Relaxed structures: Mg3V2O8

In Mg3V2O8, one Mg atom in 6 (site 2 of 2) was replaced by Ca or Ga. All runs used one cell of 26 atoms, in which the atoms and the lattice relaxed.

Ca substituting for Mg (site 2 of 2) in Mg3V2O8 (Cmce), 1 in 6, relaxed in r2SCAN:
26
Lattice="-6.1567 0 -0.0014 -3.0784 5.8092 -0.0007 -0.0018 0 -8.3405" pbc="T T T"
O -4.787 4.384 -8.325
V -6.202 4.465 -7.374
O -6.339 3.036 -6.481
O -0.062 0.009 -6.303
Mg -1.541 1.552 -6.256
Ca -4.619 1.701 -6.256
O -3.02 0.009 -6.208
O -2.899 3.036 -6.031
V -3.036 4.465 -5.139
O -1.349 1.316 -4.17
O -4.451 4.384 -4.187
Mg -6.092 5.753 -4.163
O -7.814 4.523 -4.15
O -4.739 1.342 -3.98
V -6.173 1.378 -3.103
O -6.197 2.878 -2.267
Mg -4.618 4.16 -2.086
Mg -7.696 4.25 -2.087
O -6.107 5.749 -2.144
O -3.129 5.749 -2.029
O -3.039 2.878 -1.906
V -3.063 1.378 -1.07
O -4.497 1.342 -0.192
O -1.731 1.316 -0.001
O -7.579 4.523 -0.024
Mg -3.144 5.753 -0.009

Ca substituting for Mg (site 2 of 2) in Mg3V2O8 (Cmce), 1 in 6, relaxed in PBEsol:
26
Lattice="-6.1591 0 -0.0022 -3.0796 5.7992 -0.0011 -0.003 0 -8.3471" pbc="T T T"
O -4.79 4.378 -8.332
V -6.204 4.464 -7.38
O -6.338 3.031 -6.488
O -0.059 0.015 -6.308
Mg -1.542 1.551 -6.261
Ca -4.622 1.702 -6.262
O -3.025 0.015 -6.214
O -2.905 3.031 -6.036
V -3.039 4.464 -5.144
O -1.349 1.312 -4.174
O -4.453 4.378 -4.192
O -7.82 4.515 -4.155
Mg -6.098 5.747 -4.168
O -4.741 1.338 -3.994
V -6.174 1.369 -3.111
O -6.199 2.868 -2.273
Mg -7.7 4.239 -2.09
Mg -4.62 4.15 -2.088
O -6.112 5.737 -2.145
O -3.128 5.737 -2.032
O -3.041 2.868 -1.904
V -3.066 1.369 -1.066
O -4.499 1.338 -0.183
O -1.732 1.312 -0.001
O -7.58 4.515 -0.024
Mg -3.143 5.747 -0.009

Ca substituting for Mg (site 2 of 2) in Mg3V2O8 (Cmce), 1 in 6, relaxed in HSE06:
26
Lattice="-6.1706 0 0.0023 -3.0853 5.806 0.0011 0.0031 0 -8.339" pbc="T T T"
O -4.813 4.387 -8.318
V -6.212 4.46 -7.37
O -6.343 3.029 -6.5
Mg -1.54 1.551 -6.254
Ca -4.626 1.688 -6.253
O -3.143 5.802 -6.301
O -6.108 5.802 -6.204
O -2.908 3.029 -6.005
V -3.039 4.46 -5.135
O -1.337 1.312 -4.164
O -4.438 4.387 -4.187
O -7.843 4.53 -4.153
Mg -6.093 5.741 -4.159
O -4.774 1.344 -3.972
V -6.19 1.38 -3.098
O -6.213 2.878 -2.281
Mg -4.627 4.155 -2.083
Mg -7.712 4.254 -2.082
O -6.119 5.759 -2.144
O -3.135 5.759 -2.023
O -3.042 2.878 -1.885
V -3.065 1.38 -1.068
O -4.48 1.344 -0.194
O -1.746 1.312 -0.005
O -7.582 4.53 -0.011
Mg -3.161 5.741 -0.007

Ga substituting for Mg (site 2 of 2) in Mg3V2O8 (Cmce), 1 in 6, spin-polarized, relaxed in r2SCAN:
26
Lattice="-6.001 0 0.0037 -3.0005 5.7126 0.0018 0.005 0 -8.2854" pbc="T T T"
O -4.385 1.365 -8.209
V -5.978 4.317 -7.283
O -5.943 2.81 -6.371
O -5.959 0.075 -6.258
O -3.035 0.075 -6.164
Ga -4.497 1.521 -6.211
Mg -1.496 1.538 -6.213
O -3.051 2.81 -6.051
V -3.016 4.317 -5.14
O -4.609 1.365 -4.214
O -1.374 1.356 -4.123
O -7.631 4.354 -4.132
O -4.392 4.391 -4.132
Mg -6.012 5.701 -4.13
V -5.987 1.384 -3.165
O -5.984 2.831 -2.269
Mg -7.5 4.149 -2.067
Mg -4.499 4.188 -2.069
O -6.018 5.706 -2.09
O -8.982 5.706 -2.044
O -3.015 2.831 -1.869
V -3.012 1.384 -0.972
O -1.624 1.356 -0.018
O -7.369 4.354 -0.001
O -4.607 4.391 -0.005
Mg -8.988 5.701 -0.003

Ga substituting for Mg (site 2 of 2) in Mg3V2O8 (Cmce), 1 in 6, spin-polarized, relaxed in PBEsol:
26
Lattice="-6.0193 0 0.0029 -3.0097 5.7176 0.0015 0.004 0 -8.2793" pbc="T T T"
O -7.382 4.365 -8.264
O -4.621 4.386 -8.266
O -4.403 1.368 -8.2
V -5.998 4.334 -7.275
O -5.97 2.828 -6.376
O -5.984 0.063 -6.251
O -3.039 0.063 -6.164
Ga -4.512 1.539 -6.207
Mg -1.502 1.546 -6.209
O -3.053 2.828 -6.038
V -3.025 4.334 -5.139
O -4.62 1.368 -4.214
Mg -3.017 0.01 -4.123
O -1.379 1.346 -4.132
O -7.66 4.365 -4.148
O -4.402 4.386 -4.148
V -6.006 1.375 -3.163
O -6.008 2.833 -2.272
Mg -7.523 4.147 -2.066
Mg -4.514 4.178 -2.068
O -6.034 5.693 -2.087
O -9.013 5.693 -2.045
O -3.019 2.833 -1.863
V -3.021 1.375 -0.972
Mg -6.01 0.01 -0.012
O -1.629 1.346 -0.006
